Relaxed structures: Mo4AlS8

In Mo4AlS8, one Mo atom in 8 was replaced by Ti, In or W. All runs used one cell of 26 atoms, in which the atoms and the lattice relaxed.

Mo4AlS8 (F-43m), spin-polarized, relaxed in PBEsol:
{"group": "F-43m", "cell": {"a": 9.662}, "sites": [["Al", "4d", 0.25, 0.25, 0.75], ["Mo", "16e", 0.1473, 0.1473, 0.3527], ["S", "16e", 0.1146, 0.1146, 0.6146], ["S", "16e", 0.1152, 0.1152, 0.1152]]}

Ti substituting for Mo in Mo4AlS8 (F-43m), 1 in 8, spin-polarized, relaxed in PBEsol:
26
Lattice="-6.8226 0 0 0 -3.9051 5.6459 0 7.8508 5.6742" pbc="T T T"
Al 0 -0.019 0.104
S -3.411 0.17 2.116
S 0 0.038 2.376
Mo -4.807 -1.141 3.465
Mo -2.015 -1.141 3.465
Mo 0 2.383 3.489
Mo -5.426 4.713 3.563
Mo -1.396 4.713 3.563
S 0 -1.838 4.886
S -5.23 0.951 4.895
S -1.592 0.951 4.895
S -3.411 4.092 5.016
S -4.97 6.783 5.008
S -1.853 6.783 5.008
S -3.411 -1.927 5.164
S 0 3.917 5.247
Al -3.411 1.955 5.785
Ti 0 -0.036 6.628
Mo -3.411 5.887 6.85
S -4.993 -0.971 7.742
S -1.83 -0.971 7.742
S 0 2.032 7.805
S -5.246 4.822 7.823
S -1.576 4.822 7.823
S -3.411 1.966 8.071
Mo -3.411 4.296 9.164

In substituting for Mo in Mo4AlS8 (F-43m), 1 in 8, spin-polarized, relaxed in PBEsol:
26
Lattice="-6.7949 0 0 0 -3.9242 5.8934 0 7.8398 5.888" pbc="T T T"
Al 0 -0.004 0.129
S -3.397 0.169 2.151
S -5.098 3.007 2.31
S -1.697 3.007 2.31
S 0 0.059 2.442
Mo -4.763 -1.157 3.529
Mo -2.032 -1.157 3.529
Mo 0 2.362 3.763
Mo -5.44 4.703 3.852
Mo -1.355 4.703 3.852
S 0 -1.969 4.856
S -5.057 0.97 4.927
S -1.737 0.97 4.927
S -3.397 -1.925 5.275
S -3.397 4.067 5.31
S -4.927 6.793 5.251
S -1.868 6.793 5.251
S 0 3.866 5.549
Al -3.397 1.951 6.145
In 0 -0.009 6.508
Mo -3.397 5.862 7.123
S -5.199 4.773 8.124
S -1.595 4.773 8.124
S 0 1.952 8.274
S -3.397 1.903 8.473
Mo -3.397 4.253 9.516

W substituting for Mo in Mo4AlS8 (F-43m), 1 in 8, spin-polarized, relaxed in PBEsol:
26
Lattice="-6.8376 0 0 0 -3.9483 5.5709 0 7.8967 5.571" pbc="T T T"
Al 0 -0.004 0.071
S -3.419 0.153 2.107
S -4.989 2.879 2.103
S -1.848 2.879 2.103
S 0 -0.005 2.336
Mo -4.823 -1.166 3.427
Mo -2.015 -1.166 3.427
Mo 0 2.316 3.426
Mo -5.429 4.764 3.424
Mo -1.409 4.764 3.424
S 0 -1.805 4.896
S -5.274 0.9 4.895
S -1.564 0.9 4.895
S -3.419 4.111 4.881
S -4.987 6.831 4.882
S -1.851 6.831 4.882
S -3.419 -1.974 5.11
S 0 3.948 5.097
Al -3.419 1.978 5.643
W 0 -0.002 6.721
Mo -3.419 5.926 6.708
S 0 2.136 7.666
S -5.261 4.861 7.67
S -1.577 4.861 7.67
S -3.419 1.979 7.906
Mo -3.419 4.307 8.997
